Relaxed structures: KNaFe4As4

In KNaFe4As4, the spins of the Fe atoms were started parallel, alternating in sign from one plane of Fe to the next, or absent. Indices refer to the conventional cell of the ordered crystal (Cmmm). On the tetragonal axes of the simpler crystal in which Na and K aren't told apart, (001) is of the type {110}. The atoms, the lattice and the sizes of the moments relaxed in each state.

KNaFe4As4 (started in Cmmm), spins alternating (001) planes, relaxed in PBE (VASP):
{"group": "Cmm2", "cell": {"a": 5.293, "b": 13.502, "c": 5.364}, "sites": [["As", "4e", 0, 0.1457, 0.4915], ["As", "4e", 0, 0.3539, 0.0102], ["Fe", "4c", 0.25, 0.25, 0.2511], ["Fe", "4c", 0.25, 0.25, 0.7503], ["K", "2a", 0, 0, 0.9936], ["Na", "2b", 0, 0.5, 0.5001]]}

KNaFe4As4 (Cmmm), no spin, relaxed in PBE (VASP) (doubtful):
{"group": "Cmmm", "cell": {"a": 5.379, "b": 13.026, "c": 5.38}, "sites": [["As", "4i", 0, 0.3516, 0], ["As", "4j", 0, 0.1483, 0.5], ["Fe", "8m", 0.25, 0.25, 0.2501], ["K", "2a", 0, 0, 0], ["Na", "2c", 0, 0.5, 0.5]]}
